Relaxed structures: In3Al4As4Sb3

In In3Al4As4Sb3, every Sb atom was replaced by P or Bi. Each began in the structure of In3Al4As4Sb3, and the atoms and the lattice relaxed within its symmetry.

In3Al4As4Sb3 (R3m), relaxed in PBEsol (VASP):
{"group": "R3m", "cell": {"a": 4.282, "c": 73.529}, "sites": [["Al", "3a", 0, 0, 0.2835], ["Al", "3a", 0, 0, 0.4294], ["Al", "3a", 0, 0, 0.5738], ["Al", "3a", 0, 0, 0.9934], ["As", "3a", 0, 0, 0.25], ["As", "3a", 0, 0, 0.5404], ["As", "3a", 0, 0, 0.8258], ["As", "3a", 0, 0, 0.9598], ["In", "3a", 0, 0, 0.147], ["In", "3a", 0, 0, 0.7107], ["In", "3a", 0, 0, 0.8616], ["Sb", "3a", 0, 0, 0.1086], ["Sb", "3a", 0, 0, 0.3933], ["Sb", "3a", 0, 0, 0.6727]]}

In3Al4As4P3 (R3m), relaxed in r2SCAN (VASP):
{"group": "R3m", "cell": {"a": 4.076, "c": 70.21}, "sites": [["Al", "3a", 0, 0, 0.0002], ["Al", "3a", 0, 0, 0.2872], ["Al", "3a", 0, 0, 0.4266], ["Al", "3a", 0, 0, 0.5743], ["As", "3a", 0, 0, 0.2522], ["As", "3a", 0, 0, 0.5395], ["As", "3a", 0, 0, 0.8209], ["As", "3a", 0, 0, 0.9652], ["In", "3a", 0, 0, 0.1396], ["In", "3a", 0, 0, 0.7133], ["In", "3a", 0, 0, 0.8582], ["P", "3a", 0, 0, 0.1031], ["P", "3a", 0, 0, 0.393], ["P", "3a", 0, 0, 0.6768]]}

In3Al4As4P3 (R3m), relaxed in PBEsol (VASP):
{"group": "R3m", "cell": {"a": 4.072, "c": 70.047}, "sites": [["Al", "3a", 0, 0, 0.0005], ["Al", "3a", 0, 0, 0.2873], ["Al", "3a", 0, 0, 0.4266], ["Al", "3a", 0, 0, 0.5742], ["As", "3a", 0, 0, 0.2521], ["As", "3a", 0, 0, 0.5393], ["As", "3a", 0, 0, 0.8208], ["As", "3a", 0, 0, 0.9653], ["In", "3a", 0, 0, 0.1394], ["In", "3a", 0, 0, 0.7134], ["In", "3a", 0, 0, 0.858], ["P", "3a", 0, 0, 0.103], ["P", "3a", 0, 0, 0.393], ["P", "3a", 0, 0, 0.677]]}

In3Al4As4Bi3 (R3m), relaxed in PBEsol (VASP):
{"group": "R3m", "cell": {"a": 4.332, "c": 74.651}, "sites": [["Al", "3a", 0, 0, 0.2824], ["Al", "3a", 0, 0, 0.4302], ["Al", "3a", 0, 0, 0.5737], ["Al", "3a", 0, 0, 0.9913], ["As", "3a", 0, 0, 0.2494], ["As", "3a", 0, 0, 0.5408], ["As", "3a", 0, 0, 0.8273], ["As", "3a", 0, 0, 0.9583], ["Bi", "3a", 0, 0, 0.1102], ["Bi", "3a", 0, 0, 0.3936], ["Bi", "3a", 0, 0, 0.6714], ["In", "3a", 0, 0, 0.1491], ["In", "3a", 0, 0, 0.7097], ["In", "3a", 0, 0, 0.8627]]}

In3Al4As4Bi3 (R3m), held on the lattice of In3Al4As4Sb3, relaxed in r2SCAN (VASP):
{"group": "R3m", "cell": {"a": 4.291, "c": 73.708}, "sites": [["Al", "3a", 0, 0, 0.2825], ["Al", "3a", 0, 0, 0.4302], ["Al", "3a", 0, 0, 0.5738], ["Al", "3a", 0, 0, 0.9913], ["As", "3a", 0, 0, 0.2494], ["As", "3a", 0, 0, 0.5409], ["As", "3a", 0, 0, 0.8272], ["As", "3a", 0, 0, 0.9583], ["Bi", "3a", 0, 0, 0.1101], ["Bi", "3a", 0, 0, 0.3937], ["Bi", "3a", 0, 0, 0.6713], ["In", "3a", 0, 0, 0.149], ["In", "3a", 0, 0, 0.7097], ["In", "3a", 0, 0, 0.8627]]}

In3Al4As4Bi3 (R3m), held on the lattice of In3Al4As4Sb3, relaxed in PBEsol (VASP):
{"group": "R3m", "cell": {"a": 4.282, "c": 73.53}, "sites": [["Al", "3a", 0, 0, 0.0088], ["Al", "3a", 0, 0, 0.4261], ["Al", "3a", 0, 0, 0.5698], ["Al", "3a", 0, 0, 0.7175], ["As", "3a", 0, 0, 0.0419], ["As", "3a", 0, 0, 0.1728], ["As", "3a", 0, 0, 0.4592], ["As", "3a", 0, 0, 0.7507], ["Bi", "3a", 0, 0, 0.3286], ["Bi", "3a", 0, 0, 0.6063], ["Bi", "3a", 0, 0, 0.8898], ["In", "3a", 0, 0, 0.1373], ["In", "3a", 0, 0, 0.2903], ["In", "3a", 0, 0, 0.8509]]}
